Computed properties of CoNiO4 (Amm2)

This crystal was modelled from FeCuO4 (Amm2; itself made from CuO2 by substitution) by replacing Fe by Co, then replacing Cu by Ni.

The geometry is from rev-vdW-DF2 (VASP, 520 eV cutoff) under symmetry constraints.

Computing times, on virtual CPUs of a shared server
Method | k-points | One run
rev-vdW-DF2 (VASP) | 10×14×14 | 2.1 min on 8 CPUs
TPSS (VASP) | 10×14×14 | 11 min on 8 CPUs
One run is the wall time to compute the 6-atom cell from scratch, at fixed geometry with those k-points, plus any analysis of its bands, orbitals and charges, which differs between methods.

A machine-learned potential finds that this structure, once disturbed, distorts and gains at least 196 meV per atom. The density of states is a broadened average over interpolated bands, and can be 20% or more from the value at the Fermi level itself. The properties listed below are for a state with no moment on Co or Ni.

Property | rev-vdW-DF2
Formation energy (eV/atom) | −0.818
Volume per atom (Å³) | 9.00
Density of states at E_F (states/eV per atom) | 0.64

It has no band gap in rev-vdW-DF2, and the states at the Fermi level are mainly O p, Co d and Ni d. Local-orbital LDA in the program SIESTA disagrees on the formation energy, giving −1.059 eV/atom.

The crystal is orthorhombic (Amm2). Its primitive cell in extended XYZ format, in Å:
6
Lattice="3.849 0 0 0 1.3895 5.0489 0 -1.3895 5.0489" pbc="T T T"
O 0 0 5.523
O 1.925 0 4.546
O 0 0 8.038
O 1.925 0 2.069
Co 1.925 0 8.448
Ni 0 0 1.669